Relaxed structures: Ge4SSe3

A uniaxial stress strained Ge4SSe3 along [100]. Positive strain is tensile. Indices refer to the conventional cell of the ordered crystal (Pmc21). The atoms and the rest of the lattice relaxed, so that the only stress is the imposed one.

Ge4SSe3 (Pmc21), -1% uniaxial strain along [100], relaxed in rev-vdW-DF2 (VASP):
{"group": "Pmc2_1", "cell": {"a": 7.597, "b": 4.413, "c": 10.892}, "sites": [["Ge", "2a", 0, 0.3533, 0.6264], ["Ge", "2b", 0.5, 0.3638, 0.6222], ["Ge", "4c", 0.2411, 0.1199, 0.3789], ["S", "2a", 0, 0.2491, 0.8479], ["Se", "2b", 0.5, 0.2624, 0.8554], ["Se", "4c", 0.248, 0.2463, 0.1451]]}

Ge4SSe3 (Pmc21), -2% uniaxial strain along [100], relaxed in rev-vdW-DF2 (VASP):
{"group": "Pmc2_1", "cell": {"a": 7.52, "b": 4.457, "c": 10.89}, "sites": [["Ge", "2a", 0, 0.3559, 0.626], ["Ge", "2b", 0.5, 0.3663, 0.6216], ["Ge", "4c", 0.2411, 0.1177, 0.3794], ["S", "2a", 0, 0.2489, 0.8477], ["Se", "2b", 0.5, 0.2623, 0.8548], ["Se", "4c", 0.2479, 0.2464, 0.1455]]}

Ge4SSe3 (Pmc21), -3% uniaxial strain along [100], relaxed in rev-vdW-DF2 (VASP):
{"group": "Pmc2_1", "cell": {"a": 7.444, "b": 4.503, "c": 10.89}, "sites": [["Ge", "2a", 0, 0.3584, 0.6258], ["Ge", "2b", 0.5, 0.3693, 0.621], ["Ge", "4c", 0.241, 0.1156, 0.3798], ["S", "2a", 0, 0.2488, 0.8476], ["Se", "2b", 0.5, 0.2621, 0.8543], ["Se", "4c", 0.2478, 0.2462, 0.1459]]}

Ge4SSe3 (Pmc21), -3% uniaxial strain along [100], other dimensions held, relaxed in rev-vdW-DF2 (VASP):
{"group": "Pmc2_1", "cell": {"a": 7.444, "b": 4.368, "c": 10.901}, "sites": [["Ge", "2a", 0, 0.3513, 0.6256], ["Ge", "2b", 0.5, 0.3613, 0.6215], ["Ge", "4c", 0.2408, 0.122, 0.3798], ["S", "2a", 0, 0.2539, 0.848], ["Se", "2b", 0.5, 0.2668, 0.8554], ["Se", "4c", 0.2481, 0.2418, 0.145]]}
